Relaxed structures: TiCd2

In TiCd2, every Ti atom was replaced by Zr or Hf. Each began in the structure of TiCd2, and the atoms and the lattice relaxed within its symmetry.

ZrCd2 (P63/mmc), held on the lattice of TiCd2, relaxed in PBEsol (VASP):
{"group": "P6_3/mmc", "cell": {"a": 5.538, "c": 8.769}, "sites": [["Cd", "2a", 0, 0, 0], ["Cd", "6h", 0.1724, 0.3449, 0.75], ["Zr", "4f", "1/3", "2/3", 0.0672]]}
